Relaxed structures: Ti2WMoSi4

One point defect at a time was put into Ti2WMoSi4: Si vacancy (next to 1 Mo, 6 Si, 4 Ti and 1 W); Si vacancy (next to 2 Mo, 6 Si, 2 Ti and 2 W); W-on-Ti antisite (next to 4 Mo, 6 Si and 2 Ti). The perfect cell has 32 atoms. Its lattice was held, and the atoms relaxed.

A neutral Si vacancy (next to 1 Mo, 6 Si, 4 Ti and 1 W) in Ti2WMoSi4 (Pmm2), 32-atom cell, relaxed in PBEsol:
31
Lattice="-6.0982 0 -4.6914 6.0982 0 -4.6914 0 -8.0075 0" pbc="T T T"
Ti -1.512 -3.971 -7.048
Ti 1.512 -3.971 -7.048
Ti -1.512 -0.033 -7.031
Ti 1.512 -0.033 -7.031
Si -3.052 -2.003 -6.66
Si 3.052 -2.003 -6.66
Si 0 -6.005 -6.634
Si -3.089 -6.008 -6.344
Si 3.089 -6.008 -6.344
W -3.061 -3.903 -4.76
W 3.061 -3.903 -4.76
Mo -3.061 -0.095 -4.756
Mo 3.061 -0.095 -4.756
Mo 0 -7.751 -4.711
W 0 -4.254 -4.72
Si -1.247 -1.997 -4.641
Si 1.247 -1.997 -4.641
Si -4.448 -6.014 -4.052
Si -1.753 -6.01 -4.058
Si 1.753 -6.01 -4.058
Si 4.448 -6.014 -4.052
Si -4.72 -1.994 -4.028
Si 4.72 -1.994 -4.028
Ti -1.514 -3.952 -2.425
Ti 1.514 -3.952 -2.425
Ti -1.513 -0.054 -2.428
Ti 1.513 -0.054 -2.428
Si 0 -6.009 -1.864
Si 0 -2 -1.622
Mo 0 -7.924 -0.025
W 0 -4.093 -0.027

A neutral Si vacancy (next to 2 Mo, 6 Si, 2 Ti and 2 W) in Ti2WMoSi4 (Pmm2), 32-atom cell, relaxed in PBEsol:
31
Lattice="-6.0982 0 -4.6914 6.0982 0 -4.6914 0 -8.0075 0" pbc="T T T"
Ti 1.525 -3.952 -7.172
Ti 1.525 -0.045 -7.176
Ti -1.552 -7.938 -7.112
Ti -1.552 -4.073 -7.125
Si 0.108 -6.004 -6.613
Si 2.941 -6.004 -6.613
Si -0.057 -1.999 -6.488
Si 3.106 -1.999 -6.488
Si -2.978 -1.999 -6.409
Si -3.223 -6.012 -6.262
Mo 0.014 -7.989 -4.802
Mo 3.035 -7.989 -4.802
W -3.039 -3.976 -4.768
W 0.012 -4.02 -4.805
W 3.037 -4.02 -4.805
Mo -3.029 -0.035 -4.764
Si -1.551 -6.013 -4.203
Si 4.6 -6.013 -4.203
Si -4.574 -1.992 -4.188
Si 1.525 -1.995 -4.196
Si 1.525 -6.011 -4.076
Si -1.459 -1.995 -4.081
Si 4.508 -1.995 -4.081
Ti -1.497 -7.938 -2.421
Ti -1.497 -4.073 -2.433
Ti 1.525 -3.939 -2.429
Ti 1.525 -0.066 -2.426
Si -0.071 -1.999 -1.718
Si 0.174 -6.012 -1.571
W -0.01 -3.976 -0.077
Mo -0.02 -0.035 -0.073

A neutral W-on-Ti antisite (next to 4 Mo, 6 Si and 2 Ti) in Ti2WMoSi4 (Pmm2), 32-atom cell, relaxed in PBEsol:
{"group": "Amm2", "cell": {"a": 8.007, "b": 12.196, "c": 9.383}, "sites": [["Mo", "4d", 0, 0.1243, 0.6365], ["Mo", "4d", 0, 0.1261, 0.1365], ["Si", "4c", 0.2495, 0, 0.0691], ["Si", "4c", 0.2512, 0, 0.5603], ["Si", "8f", 0.2482, 0.1236, 0.8108], ["Si", "8f", 0.2496, 0.248, 0.5654], ["Si", "8f", 0.2497, 0.126, 0.3105], ["Ti", "2a", 0, 0, 0.385], ["Ti", "2b", 0.5, 0, 0.3839], ["Ti", "2b", 0.5, 0, 0.8877], ["Ti", "4d", 0, 0.2497, 0.8856], ["Ti", "4e", 0.5, 0.2492, 0.8863], ["W", "2a", 0, 0, 0.8909], ["W", "4e", 0.5, 0.1241, 0.6361], ["W", "4e", 0.5, 0.1257, 0.1364]]}
